Relaxed structures: LiMnPO4

The crystal structure of LiMnPO4 was changed from Pnma to R-3, Fdd2 or I-4. The composition was held, and the atoms and the lattice relaxed within each structure's symmetry.

LiMnPO4 (R-3), spin-polarized, not the ground state, relaxed in PBE (VASP):
{"group": "R-3", "cell": {"a": 5.032, "c": 23.305}, "sites": [["Li", "6c", 0, 0, 0.2787], ["Mn", "6c", 0, 0, 0.1502], ["O", "6c", 0, 0, 0.3568], ["O", "18f", 0.0229, 0.6326, 0.1117], ["P", "6c", 0, 0, 0.421]]}

LiMnPO4 (Fdd2), spin-polarized, not the ground state, relaxed in PBE (VASP):
{"group": "Fdd2", "cell": {"a": 5.787, "b": 11.254, "c": 9.462}, "sites": [["Li", "8a", 0, 0, 0.318], ["Mn", "8a", 0, 0, 0.9377], ["O", "16b", 0.0884, 0.3244, 0.7741], ["O", "16b", 0.1046, 0.1724, 0.9755], ["P", "8a", 0, 0, 0.6201]]}

LiMnPO4 (I-4), spin-polarized, relaxed in PBE (VASP):
{"group": "I-4", "cell": {"a": 4.884, "c": 7.547}, "sites": [["Li", "2b", 0, 0, 0.5], ["Mn", "2a", 0, 0, 0], ["O", "8g", 0.1809, 0.3109, 0.632], ["P", "2d", 0, 0.5, 0.75]]}
